Relaxed structures: Au14CuGe

One point defect at a time was put into Au14CuGe: Au vacancy (site 1 of 7); Cu-on-Au antisite (site 2 of 7); Ge-on-Au antisite (site 4 of 7). The perfect cell has 32 atoms. Its lattice was held, and the atoms relaxed.

A neutral Au vacancy (site 1 of 7) in Au14CuGe (Amm2), 32-atom cell, relaxed in r2SCAN:
{"group": "Pmm2", "cell": {"a": 6.077, "b": 9.488, "c": 9.572}, "sites": [["Au", "1b", 0, 0.5, 0.363], ["Au", "1d", 0.5, 0.5, 0.364], ["Au", "1d", 0.5, 0.5, 0.8623], ["Au", "2e", 0.243, 0, 0.7506], ["Au", "2e", 0.2565, 0, 0.2461], ["Au", "2f", 0.2367, 0.5, 0.1026], ["Au", "2f", 0.2473, 0.5, 0.6167], ["Au", "2g", 0, 0.2443, 0.1814], ["Au", "2g", 0, 0.2609, 0.6883], ["Au", "2h", 0.5, 0.2453, 0.6834], ["Au", "2h", 0.5, 0.2587, 0.1828], ["Au", "4i", 0.2446, 0.2454, 0.9338], ["Au", "4i", 0.2519, 0.2381, 0.4357], ["Cu", "1a", 0, 0, 0.0017], ["Cu", "1c", 0.5, 0, 0.5054], ["Ge", "1a", 0, 0, 0.4972], ["Ge", "1c", 0.5, 0, 0.9976]]}

A neutral Au vacancy (site 1 of 7) in Au14CuGe (Amm2), 32-atom cell, relaxed in PBEsol:
{"group": "Pmm2", "cell": {"a": 5.956, "b": 9.383, "c": 9.587}, "sites": [["Au", "1b", 0, 0.5, 0.3606], ["Au", "1d", 0.5, 0.5, 0.3613], ["Au", "1d", 0.5, 0.5, 0.8602], ["Au", "2e", 0.2444, 0, 0.7528], ["Au", "2e", 0.2547, 0, 0.2495], ["Au", "2f", 0.24, 0.5, 0.1019], ["Au", "2f", 0.2481, 0.5, 0.6143], ["Au", "2g", 0, 0.2449, 0.1813], ["Au", "2g", 0, 0.259, 0.6873], ["Au", "2h", 0.5, 0.2455, 0.6834], ["Au", "2h", 0.5, 0.2559, 0.1822], ["Au", "4i", 0.2447, 0.2467, 0.9333], ["Au", "4i", 0.2518, 0.24, 0.4353], ["Cu", "1a", 0, 0, 0.0033], ["Cu", "1c", 0.5, 0, 0.5062], ["Ge", "1a", 0, 0, 0.5012], ["Ge", "1c", 0.5, 0, 0.0001]]}

A neutral Cu-on-Au antisite (site 2 of 7) in Au14CuGe (Amm2), 32-atom cell, relaxed in r2SCAN:
32
Lattice="0 -6.0769 0 9.4877 0 0 0 0 9.5715" pbc="T T T"
Cu 0 0 0.014
Au 4.744 -4.612 1.152
Au 4.744 -1.464 1.152
Au 2.407 -3.038 1.759
Au 7.081 -3.038 1.759
Au 2.341 0 1.755
Au 7.147 0 1.755
Au 0 -4.533 2.399
Au 0 -1.544 2.399
Au 4.744 -3.038 3.487
Cu 4.744 0 3.483
Au 2.333 -4.571 4.15
Au 7.154 -4.571 4.15
Au 2.333 -1.506 4.15
Au 7.154 -1.506 4.15
Ge 0 0 4.737
Cu 0 -3.038 4.793
Au 4.744 -4.592 5.81
Au 4.744 -1.485 5.81
Au 2.342 -3.038 6.512
Au 7.146 -3.038 6.512
Au 2.409 0 6.559
Au 7.079 0 6.559
Au 0 -4.576 7.117
Au 0 -1.501 7.117
Au 4.744 -3.038 8.281
Au 4.744 0 8.297
Au 2.262 -4.568 8.949
Au 7.226 -4.568 8.949
Au 2.262 -1.509 8.949
Au 7.226 -1.509 8.949
Ge 0 -3.038 9.542

A neutral Cu-on-Au antisite (site 2 of 7) in Au14CuGe (Amm2), 32-atom cell, relaxed in PBEsol:
32
Lattice="0 -5.9559 0 9.3827 0 0 0 0 9.5867" pbc="T T T"
Cu 0 0 0.021
Au 4.691 -4.509 1.133
Au 4.691 -1.447 1.133
Au 2.368 -2.978 1.759
Au 7.014 -2.978 1.759
Au 2.322 0 1.761
Au 7.061 0 1.761
Au 0 -4.451 2.408
Au 0 -1.505 2.408
Au 4.691 -2.978 3.478
Cu 4.691 0 3.475
Au 2.31 -4.476 4.155
Au 7.072 -4.476 4.155
Au 2.31 -1.48 4.155
Au 7.072 -1.48 4.155
Cu 0 -2.978 4.808
Ge 0 0 4.774
Au 4.691 -4.492 5.814
Au 4.691 -1.464 5.814
Au 2.316 -2.978 6.526
Au 7.067 -2.978 6.526
Au 2.373 0 6.56
Au 7.01 0 6.56
Au 0 -4.481 7.157
Au 0 -1.475 7.157
Au 4.691 -2.978 8.278
Au 4.691 0 8.291
Au 2.254 -4.479 8.962
Au 7.129 -4.479 8.962
Au 2.254 -1.477 8.962
Au 7.129 -1.477 8.962
Ge 0 -2.978 9.581

A neutral Ge-on-Au antisite (site 4 of 7) in Au14CuGe (Amm2), 32-atom cell, relaxed in r2SCAN:
32
Lattice="0 -6.0769 0 9.4877 0 0 0 0 9.5715" pbc="T T T"
Cu 9.467 0 0.053
Au 4.742 -4.571 1.047
Au 4.742 -1.506 1.047
Au 7.08 -3.038 1.742
Au 7.19 0 1.726
Au 2.417 -3.038 1.8
Au 2.326 0 1.772
Au 0.019 -4.511 2.383
Au 0.019 -1.566 2.383
Au 4.765 0 3.448
Au 4.735 -3.038 3.458
Au 7.218 -4.529 4.147
Au 7.218 -1.548 4.147
Au 2.258 -4.575 4.226
Au 2.258 -1.501 4.226
Ge 9.403 0 4.722
Cu 0.003 -3.038 4.84
Au 4.745 -4.538 5.831
Au 4.745 -1.539 5.831
Au 7.195 -3.038 6.529
Au 7.075 0 6.536
Au 2.31 -3.038 6.555
Ge 2.472 0 6.604
Au 0.015 -4.617 7.152
Au 0.015 -1.46 7.152
Au 4.743 -3.038 8.241
Au 4.723 0 8.243
Au 7.217 -4.569 8.938
Au 7.217 -1.508 8.938
Au 2.245 -4.579 8.963
Au 2.245 -1.497 8.963
Ge 0.004 -3.038 9.515

A neutral Ge-on-Au antisite (site 4 of 7) in Au14CuGe (Amm2), 32-atom cell, relaxed in PBEsol:
32
Lattice="0 -5.9559 0 9.3827 0 0 0 0 9.5867" pbc="T T T"
Cu 9.371 0 0.059
Au 4.691 -4.479 1.042
Au 4.691 -1.477 1.042
Au 7.009 -2.978 1.742
Au 7.103 0 1.731
Au 2.374 -2.978 1.787
Au 2.298 0 1.763
Au 0.011 -4.433 2.41
Au 0.011 -1.523 2.41
Au 4.703 0 3.446
Au 4.674 -2.978 3.452
Au 2.247 -4.479 4.216
Au 7.12 -4.441 4.15
Au 2.247 -1.477 4.216
Au 7.12 -1.515 4.15
Ge 9.312 0 4.767
Cu 0.002 -2.978 4.859
Au 4.692 -4.452 5.831
Au 4.692 -1.504 5.831
Au 7.109 -2.978 6.537
Au 7.014 0 6.538
Au 2.289 -2.978 6.555
Ge 2.427 0 6.603
Au 0.016 -4.512 7.195
Au 0.016 -1.444 7.195
Au 4.69 -2.978 8.24
Au 4.68 0 8.244
Au 7.123 -4.478 8.949
Au 7.123 -1.478 8.949
Au 2.248 -4.485 8.968
Au 2.248 -1.471 8.968
Ge 0.004 -2.978 9.568
